In4PbS3 (I4/mmm)

In4PbS3 was derived from In4GeS3 (I4/mmm) by replacing Ge by Pb.

We optimised the atoms and lattice with plane-wave r2SCAN in our DFT code, keeping the symmetry. For comparison we relaxed it with the hybrid HSE06 (our DFT code), PBEsol (our DFT code) and the machine-learned potential PET-MAD-S 1.6.

Computing times, on virtual CPUs of a shared Intel Xeon server
Method | k-points | One run
r2SCAN (our DFT code) | 10×10×10 | 2.8 min on 1 CPU
PBEsol (our DFT code) | 10×10×10 | 77 s on 1 CPU
r2SCAN+SOC (our DFT code) | 10×10×10 | 3.4 min on 2 CPUs
HSE06 (our DFT code) | 8×8×8 | 71 s on 12 CPUs
PET-MAD-S 1.6 | n/a | under 1 s on 1 CPU
One run is the wall time to compute the 8-atom cell from scratch, at fixed geometry with those k-points, plus any analysis of its bands, orbitals and charges, which differs between methods.

A machine-learned potential finds that this structure, once disturbed, distorts and gains at least 13 meV per atom. The formation energy's elemental references include the S8 molecule. HSE06 tends to make a metal's bands too wide and its moments too large, so a GGA is often nearer to measurement. The density of states is a broadened average over interpolated bands, and can be 20% or more from the value at the Fermi level itself.

The crystal is tetragonal (I4/mmm). Its primitive cell in extended XYZ format, in Å:
8
Lattice="-2.918 5.6795 -2.918 2.918 5.6795 2.918 2.918 -5.6795 -2.918" pbc="T T T"
S 0 5.68 0
S 0 2.84 -2.918
S 2.918 2.84 0
Pb 0 0 0
In 0 0 -2.918
In 2.918 0 0
In 0 2.972 0
In 0 8.388 0

Property | r2SCAN | HSE06 | PBEsol | PET-MAD-S 1.6
Formation energy (eV/atom) | −0.407 | −0.290 | −0.300 | −0.388
Volume per atom (Å³) | 24.18 | 24.11 | 23.57 | 24.50
Bulk modulus (GPa) | n/a | n/a | 59 | n/a
Density of states at E_F (states/eV per atom) | 0.26 | 0.24 | 0.26 | n/a
Shear modulus (GPa) | n/a | n/a | 24 | n/a
Debye temperature from elasticity (K) | n/a | n/a | 220 | n/a
Highest phonon at Γ (cm⁻¹) | 205 | 208 | 212 | 191

It has no band gap in r2SCAN, and the states at the Fermi level are mainly In s and S p. It has none in HSE06 either. N12 in the program VASP disagrees on the formation energy, giving −0.110 eV/atom.

At 0 K, r2SCAN finds it unstable, with imaginary vibration at the zone centre (down to 39i cm⁻¹).